Relaxed structures: Ga2Al4As3Sb3

In Ga2Al4As3Sb3, a fraction x of the As atoms was replaced by P. Every composition used one cell of 12 atoms with 3 of these sites, and the atoms and the lattice relaxed.

Ga2Al4As3Sb3 (Pm), relaxed in PBE+D3(BJ) (VASP):
{"group": "Pm", "cell": {"a": 7.233, "b": 4.183, "c": 10.257, "beta": 90.05}, "sites": [["Al", "1a", 0.3312, 0, 0.6771], ["Al", "1a", 0.6665, 0, 0.3356], ["Al", "1b", 0.1676, 0.5, 0.3155], ["Al", "1b", 0.8358, 0.5, 0.6846], ["As", "1a", 0.0026, 0, 0.7555], ["As", "1b", 0.1666, 0.5, 0.0747], ["As", "1b", 0.4977, 0.5, 0.7487], ["Ga", "1a", 0.0112, 0, 0.996], ["Ga", "1b", 0.4873, 0.5, 0.9902], ["Sb", "1a", 0.3277, 0, 0.4181], ["Sb", "1a", 0.666, 0, 0.0789], ["Sb", "1b", 0.8397, 0.5, 0.4251]]}

Ga2Al4As3Sb3 (Pm), relaxed in r2SCAN+D3(BJ) (VASP):
{"group": "Pm", "cell": {"a": 7.212, "b": 4.171, "c": 10.23, "beta": 90.05}, "sites": [["Al", "1a", 0.331, 0, 0.6775], ["Al", "1a", 0.6658, 0, 0.3349], ["Al", "1b", 0.1664, 0.5, 0.3155], ["Al", "1b", 0.8348, 0.5, 0.6851], ["As", "1a", 0.0023, 0, 0.7556], ["As", "1b", 0.1677, 0.5, 0.0744], ["As", "1b", 0.4969, 0.5, 0.75], ["Ga", "1a", 0.0134, 0, 0.9949], ["Ga", "1b", 0.4885, 0.5, 0.991], ["Sb", "1a", 0.3271, 0, 0.4179], ["Sb", "1a", 0.6678, 0, 0.078], ["Sb", "1b", 0.8383, 0.5, 0.4252]]}

Ga2Al4As2PSb3 (Pm), relaxed in PBE+D3(BJ) (VASP):
{"group": "Pm", "cell": {"a": 7.184, "b": 4.153, "c": 10.187, "beta": 90.04}, "sites": [["Al", "1a", 0.3303, 0, 0.6752], ["Al", "1a", 0.6668, 0, 0.337], ["Al", "1b", 0.1681, 0.5, 0.307], ["Al", "1b", 0.8368, 0.5, 0.6868], ["As", "1a", 0.0041, 0, 0.7587], ["As", "1b", 0.4964, 0.5, 0.749], ["Ga", "1a", 0.0174, 0, 0.0004], ["Ga", "1b", 0.4797, 0.5, 0.9925], ["P", "1b", 0.1664, 0.5, 0.0736], ["Sb", "1a", 0.325, 0, 0.4148], ["Sb", "1a", 0.6658, 0, 0.0794], ["Sb", "1b", 0.8432, 0.5, 0.4256]]}

Ga2Al4As2PSb3 (Pm), relaxed in r2SCAN+D3(BJ) (VASP):
{"group": "Pm", "cell": {"a": 7.168, "b": 4.144, "c": 10.164, "beta": 90.03}, "sites": [["Al", "1a", 0.3295, 0, 0.6758], ["Al", "1a", 0.6653, 0, 0.336], ["Al", "1b", 0.1667, 0.5, 0.3076], ["Al", "1b", 0.8358, 0.5, 0.6869], ["As", "1a", 0.0034, 0, 0.7591], ["As", "1b", 0.4956, 0.5, 0.7497], ["Ga", "1a", 0.0197, 0, 0], ["Ga", "1b", 0.4823, 0.5, 0.9925], ["P", "1b", 0.1686, 0.5, 0.0735], ["Sb", "1a", 0.3243, 0, 0.415], ["Sb", "1a", 0.6677, 0, 0.0784], ["Sb", "1b", 0.841, 0.5, 0.4253]]}

Ga2Al4P3Sb3 (Pm), relaxed in PBE+D3(BJ) (VASP):
{"group": "Pm", "cell": {"a": 7.082, "b": 4.094, "c": 10.076, "beta": 90.03}, "sites": [["Al", "1a", 0.3299, 0, 0.6821], ["Al", "1a", 0.6664, 0, 0.3373], ["Al", "1b", 0.1684, 0.5, 0.3054], ["Al", "1b", 0.8368, 0.5, 0.6929], ["Ga", "1a", 0.017, 0, 0.9938], ["Ga", "1b", 0.4806, 0.5, 0.9853], ["P", "1a", 0.0037, 0, 0.7588], ["P", "1b", 0.1666, 0.5, 0.0697], ["P", "1b", 0.4965, 0.5, 0.7488], ["Sb", "1a", 0.3239, 0, 0.419], ["Sb", "1a", 0.6658, 0, 0.0774], ["Sb", "1b", 0.8443, 0.5, 0.4295]]}

Ga2Al4P3Sb3 (Pm), relaxed in r2SCAN+D3(BJ) (VASP):
{"group": "Pm", "cell": {"a": 7.075, "b": 4.088, "c": 10.065, "beta": 90.02}, "sites": [["Al", "1a", 0.3301, 0, 0.6822], ["Al", "1a", 0.6662, 0, 0.3362], ["Al", "1b", 0.1678, 0.5, 0.3065], ["Al", "1b", 0.8366, 0.5, 0.6926], ["Ga", "1a", 0.0175, 0, 0.9936], ["Ga", "1b", 0.481, 0.5, 0.9857], ["P", "1a", 0.0039, 0, 0.7592], ["P", "1b", 0.1671, 0.5, 0.07], ["P", "1b", 0.4963, 0.5, 0.7499], ["Sb", "1a", 0.3245, 0, 0.4188], ["Sb", "1a", 0.6662, 0, 0.0765], ["Sb", "1b", 0.8428, 0.5, 0.4289]]}
